Relaxed structures: Bi4Se3

The amount of Fe in Bi4Se3 was varied, by putting it in place of one Bi atom (3-fold site) in cells of 28 and 7 atoms. In each cell the atoms and the lattice relaxed.

Bi4Se3 (R-3m), relaxed in LDA (SIESTA):
{"group": "R-3m", "cell": {"a": 4.271, "c": 38.871}, "sites": [["Bi", "6c", 0, 0, 0.1445], ["Bi", "6c", 0, 0, 0.2865], ["Se", "3a", 0, 0, 0], ["Se", "6c", 0, 0, 0.4193]]}

Fe substituting for Bi (3-fold site) in Bi4Se3 (R-3m), 6.25% Fe, spin-polarized, relaxed in r2SCAN+rVV10 (our DFT code):
{"group": "R3m", "cell": {"a": 8.438, "c": 40.498}, "sites": [["Bi", "3a", 0, 0, 0.1451], ["Bi", "3a", 0, 0, 0.2854], ["Bi", "3a", 0, 0, 0.7113], ["Bi", "9b", 0.0023, 0.5012, 0.8556], ["Bi", "9b", 0.1681, 0.3363, 0.6195], ["Bi", "9b", 0.1687, 0.3374, 0.0456], ["Bi", "9b", 0.1879, 0.3758, 0.4843], ["Fe", "3a", 0, 0, 0.8653], ["Se", "3a", 0, 0, 0.4183], ["Se", "3a", 0, 0, 0.5826], ["Se", "3a", 0, 0, 0], ["Se", "9b", 0.0033, 0.5016, 0.4155], ["Se", "9b", 0.0106, 0.5053, 0.9974], ["Se", "9b", 0.0202, 0.5101, 0.5794]]}

Fe substituting for Bi (3-fold site) in Bi4Se3 (R-3m), 6.25% Fe, spin-polarized, relaxed in rVV10 (our DFT code):
{"group": "R3m", "cell": {"a": 8.64, "c": 40.19}, "sites": [["Bi", "3a", 0, 0, 0.2879], ["Bi", "3a", 0, 0, 0.7155], ["Bi", "3a", 0, 0, 0.8555], ["Bi", "9b", 0.0031, 0.5016, 0.7143], ["Bi", "9b", 0.0043, 0.5021, 0.2864], ["Bi", "9b", 0.0411, 0.5205, 0.8498], ["Bi", "9b", 0.1674, 0.3348, 0.4777], ["Fe", "3a", 0, 0, 0.1394], ["Se", "3a", 0, 0, 0.4186], ["Se", "3a", 0, 0, 0.5797], ["Se", "3a", 0, 0, 0.9998], ["Se", "9b", 0.1693, 0.3386, 0.9157], ["Se", "9b", 0.1725, 0.345, 0.3353], ["Se", "9b", 0.1765, 0.353, 0.7552]]}

Fe substituting for Bi (3-fold site) in Bi4Se3 (R-3m), 25% Fe, spin-polarized, relaxed in r2SCAN+rVV10 (our DFT code):
7
Lattice="-3.8339 0 0 -1.9169 -3.3202 0 1.9169 1.1067 14.0667" pbc="T T T"
Se 0 0 0.039
Bi -3.834 -2.213 2.049
Se -1.917 -1.107 4.632
Fe 0 0 5.816
Bi -3.834 -2.213 7.613
Se -1.917 -1.107 10.114
Bi 0 0 11.938

Fe substituting for Bi (3-fold site) in Bi4Se3 (R-3m), 25% Fe, spin-polarized, relaxed in rVV10 (our DFT code) (doubtful):
7
Lattice="-3.8969 0 0 -1.9484 -3.3748 0 1.9484 1.1249 14.138" pbc="T T T"
Se 0 0 0.047
Bi -3.897 -2.25 2.098
Se -1.948 -1.125 4.74
Fe 0 0 5.839
Bi -3.897 -2.25 7.566
Se -1.948 -1.125 10.136
Bi 0 0 11.989

Fe substituting for Bi (3-fold site) in Bi4Se3 (R-3m), 25% Fe, spin-polarized, relaxed in LDA (SIESTA) (doubtful):
7
Lattice="-3.7924 0 0 -1.8962 -3.2843 0 1.8962 1.0948 13.6373" pbc="T T T"
Se 0 0 0.021
Bi -3.792 -2.19 2.073
Se -1.896 -1.095 4.63
Fe 0 0 5.638
Bi -3.792 -2.19 7.303
Se -1.896 -1.095 9.689
Bi 0 0 11.559
